Relaxed structures: HfZr2SnS8

Sheets with different numbers of (100) layers were taken from layered HfZr2SnS8, stacked as in the bulk. Indices refer to the conventional cell of the ordered crystal (Cm). Each sheet stands free in vacuum, and its atoms and in-plane lattice relaxed.

HfZr2SnS8 (Cm), relaxed in r2SCAN+D3(BJ) (VASP):
{"group": "Cm", "cell": {"a": 13.33, "b": 3.65, "c": 12.711, "beta": 117.97}, "sites": [["Hf", "2a", 0.0081, 0.5, 0.756], ["S", "2a", 0.1169, 0, 0.2261], ["S", "2a", 0.1213, 0.5, 0.4756], ["S", "2a", 0.1251, 0.5, 0.9794], ["S", "2a", 0.1277, 0, 0.7317], ["S", "2a", 0.3711, 0.5, 0.271], ["S", "2a", 0.3743, 0, 0.0172], ["S", "2a", 0.3803, 0, 0.527], ["S", "2a", 0.3834, 0.5, 0.7719], ["Sn", "2a", 0.0014, 0, 0.5018], ["Zr", "2a", 0.0002, 0, 0.9993], ["Zr", "2a", 0.49, 0, 0.243]]}

HfZr2SnS8 (Cm), relaxed in PBE+D3(BJ) (VASP):
{"group": "Cm", "cell": {"a": 13.102, "b": 3.631, "c": 12.641, "beta": 118.25}, "sites": [["Hf", "2a", 0.0096, 0.5, 0.7577], ["S", "2a", 0.1196, 0, 0.2278], ["S", "2a", 0.1251, 0.5, 0.4752], ["S", "2a", 0.1297, 0.5, 0.983], ["S", "2a", 0.1329, 0, 0.7349], ["S", "2a", 0.3659, 0.5, 0.2675], ["S", "2a", 0.3701, 0, 0.014], ["S", "2a", 0.3766, 0, 0.5265], ["S", "2a", 0.3803, 0.5, 0.7709], ["Sn", "2a", 0.0017, 0, 0.5017], ["Zr", "2a", 0.0006, 0, 0.9998], ["Zr", "2a", 0.4878, 0, 0.2408]]}

A sheet of HfZr2SnS8 (Cm), 1 layer, relaxed in r2SCAN+D3(BJ) (VASP):
12
Lattice="12.7241 0 0 0 3.6555 0 0 0 16.0807" pbc="T T F"
S 8.502 0 6.492
S 11.697 1.828 6.544
S 5.271 1.828 6.621
S 2.164 0 6.694
Hf 9.565 1.828 7.888
Sn 6.379 0 8.007
Zr 12.714 0 8.029
Zr 3.156 1.828 8.211
S 10.533 0 9.375
S 7.47 1.828 9.419
S 0.984 1.828 9.533
S 4.272 0 9.586

A sheet of HfZr2SnS8 (Cm), 1 layer, relaxed in PBE+D3(BJ) (VASP):
12
Lattice="12.6614 0 0 0 3.6392 0 0 0 16.0807" pbc="T T F"
S 8.459 0 6.434
S 11.673 1.82 6.506
S 5.203 1.82 6.623
S 2.177 0 6.718
Hf 9.53 1.82 7.835
Sn 6.344 0 8.004
Zr 12.655 0 8.022
Zr 3.127 1.82 8.275
S 10.473 0 9.356
S 7.462 1.82 9.42
S 4.249 0 9.644
S 0.946 1.82 9.562

A sheet of HfZr2SnS8 (Cm), 2 layers, relaxed in r2SCAN+D3(BJ) (VASP):
24
Lattice="12.7146 0 0 0 3.6531 0 0 0 21.8514" pbc="T T F"
S 8.502 0 6.435
S 5.284 1.827 6.543
S 11.679 1.827 6.467
S 2.162 0 6.595
Hf 9.563 1.827 7.838
Sn 6.38 0 7.94
Zr 12.706 0 7.943
Zr 3.155 1.827 8.108
S 10.542 0 9.311
S 0.992 1.827 9.438
S 7.462 1.827 9.362
S 4.262 0 9.495
S 2.085 0 12.408
S 11.617 1.827 12.357
S 8.391 0 12.452
S 5.263 1.827 12.524
Hf 12.674 0 13.759
Zr 3.107 1.827 13.888
Sn 9.483 1.827 13.855
Zr 6.269 0 14.023
S 0.93 1.827 15.242
S 10.569 0 15.272
S 4.114 0 15.379
S 7.376 1.827 15.414

A sheet of HfZr2SnS8 (Cm), 2 layers, relaxed in PBE+D3(BJ) (VASP):
24
Lattice="12.6496 0 0 0 3.6358 0 0 0 21.8514" pbc="T T F"
S 8.468 0 6.456
S 11.642 1.818 6.494
S 5.23 1.818 6.595
S 2.169 0 6.66
Hf 9.528 1.818 7.873
Sn 6.35 0 7.996
Zr 12.648 0 7.992
Zr 3.129 1.818 8.207
S 10.494 0 9.37
S 7.446 1.818 9.435
S 0.967 1.818 9.516
S 4.234 0 9.594
S 2.096 0 12.327
S 11.564 1.818 12.26
S 8.315 0 12.375
S 5.241 1.818 12.468
Hf 12.618 0 13.674
Zr 3.092 1.818 13.83
Sn 9.427 1.818 13.788
Zr 6.222 0 13.994
S 10.526 0 15.22
S 0.92 1.818 15.187
S 4.074 0 15.346
S 7.326 1.818 15.389
